Computed properties of MnFe3 (Pm-3n)

MnFe3 was derived from Cr (Pm-3n) by replacing Cr by Mn, then replacing 75% of the Mn by Fe in an ordered pattern.

Structure relaxed by r2SCAN in our DFT code. Relaxed separately: the hybrid HSE06 (our DFT code) and the machine-learned potential SevenNet-l3i5.

Computing times, on virtual CPUs of a shared AMD EPYC server
Method | k-points | One run
r2SCAN (our DFT code) | 9×9×9 | 92 s on 1 CPU
LAK (VASP) | 9×9×9 | not given
HSE06 (our DFT code) | 7×7×7 | 54 s on 12 CPUs
SevenNet-l3i5 | n/a | under 1 s on 1 CPU
PBEsol+DMFT (w2dynamics) | 10×10×10 | not given
One run is the wall time to compute the 8-atom cell from scratch, at fixed geometry with those k-points, plus any analysis of its bands, orbitals and charges, which differs between methods. DMFT's k-points and times are for primitive cells, which can have fewer atoms, and one run covers its bands and all the iterations of its loop.

r2SCAN tends to overstate a metal's moments. The formation energy's elemental references include antiferromagnetic fcc Mn. HSE06 tends to make a metal's bands too wide and its moments too large, so a GGA is often nearer to measurement. The spins were started parallel, and another order may lie lower.

data_MnFe3
_symmetry_space_group_name_H-M 'Pm-3n'
_symmetry_Int_Tables_number 223
_cell_length_a 4.64
_cell_length_b 4.64
_cell_length_c 4.64
_cell_angle_alpha 90
_cell_angle_beta 90
_cell_angle_gamma 90
loop_
_atom_site_label
_atom_site_fract_x
_atom_site_fract_y
_atom_site_fract_z
Mn1 0 0 0
Fe1 0 0.5 0.25

Property | Method and value
Formation energy (eV/atom) | r2SCAN gives 0.178, SevenNet-l3i5 gives 0.006
Spin moment per atom (μB) | r2SCAN gives 2.83, HSE06 gives 3.16
Volume per atom (Å³) | r2SCAN gives 12.49, HSE06 gives 13.66, SevenNet-l3i5 gives 11.30
Bulk modulus (GPa) | SevenNet-l3i5 gives 205

It has no band gap in r2SCAN, and the states at the Fermi level are mainly Fe d. It has none in HSE06 either. The force field MEAM disagrees on the bulk modulus, giving 148 GPa. Dynamical mean-field theory (PBEsol+DMFT in w2dynamics; U = 6.6 eV and J = 0.82 eV on Fe d; U = 6 eV and J = 0.76 eV on Mn d) describes the paramagnet at 600 K. Such results depend on U and J. The paramagnet is a bad metal, in which d electrons of Mn scatter too strongly to form quasiparticles, so it has no mass enhancement. It has unscreened d moments of up to 2.6 μB.

At 0 K, r2SCAN finds it unstable, with imaginary vibration at the zone centre (down to 56i cm⁻¹), though PBEsol in our DFT code finds no imaginary vibration at the zone centre. In r2SCAN it is unstable against its elements.